Relaxed structures: BN

In a sheet of BN, every B atom was replaced by Al or Ga. Each began in the structure of BN, and the atoms and the in-plane lattice relaxed within its symmetry.

A sheet of BN, relaxed in SCAN (VASP):
2
Lattice="-2.4972 0 0 1.2486 -2.1626 0 0 0 13.0038" pbc="T T F"
N 0 -1.442 6.502
B 0 0 6.502

A sheet of AlN, relaxed in SCAN (VASP):
2
Lattice="-3.1004 0 0 1.5502 -2.685 0 0 0 13" pbc="T T F"
N 0 -1.79 6.5
Al 0 0 6.5

A sheet of GaN, relaxed in SCAN (VASP):
2
Lattice="-3.1851 0 0 1.5926 -2.7584 0 0 0 13" pbc="T T F"
N 0 -1.839 6.5
Ga 0 0 6.5
